Li4BaNaSi2 (Pmm2)

Li4BaNaSi2 was built from Li2BaSi (Pmmn) by making a 1 + 1 superlattice of Ba and Na (100) planes.

VASP relaxed the cell in PBE, with PBE PAW potentials (Li_sv, Na_pv, Si, Ba_sv), a 520 eV cutoff, Gaussian smearing of 0.1 eV. A copy was also relaxed with the machine-learned potential PET-MAD-S 1.6.

Computing times, on virtual CPUs of a shared server
Method | k-points | One run
PBE (VASP) | 9×7×6 | not given
r2SCAN (GPAW) | 9×7×6 | 2 min on 4 CPUs
PET-MAD-S 1.6 | n/a | under 1 s on 1 CPU
One run is the wall time to compute the 8-atom cell from scratch, at fixed geometry with those k-points, plus any analysis of its bands, orbitals and charges, which differs between methods.

The density of states is a broadened average over interpolated bands, and can be 20% or more from the value at the Fermi level itself. The orbitals' densities at the program's own Fermi level add up to more than the PBE density of states. Two such values in three are over 10% too low, and some by half.

{"space_group": "Pmm2 (No. 25)", "abc_angstrom": [4.537, 6.41, 6.29], "angles": [90, 90, 90], "sites": [["Li", "2g", 0, 0.1999, 0.4013], ["Li", "2h", 0.5, 0.2779, 0.606], ["Si", "1c", 0.5, 0, 0.2927], ["Si", "1b", 0, 0.5, 0.683], ["Na", "1a", 0, 0, 0.9123], ["Ba", "1d", 0.5, 0.5, 0.0972]]}

Property | Method and value
Formation energy (eV/atom) | PBE gives −0.165, PET-MAD-S 1.6 gives −0.214
Volume per atom (Å³) | PBE gives 22.87, PET-MAD-S 1.6 gives 22.44
Bulk modulus (GPa) | PET-MAD-S 1.6 gives 27
Density of states within 0.4 eV of E_F (states/eV per atom) | PBE gives 0.42

It has no band gap in PBE, and the states at the Fermi level are mainly Si p.

At 0 K, PET-MAD-S 1.6 finds no imaginary vibration in a supercell of 64 atoms.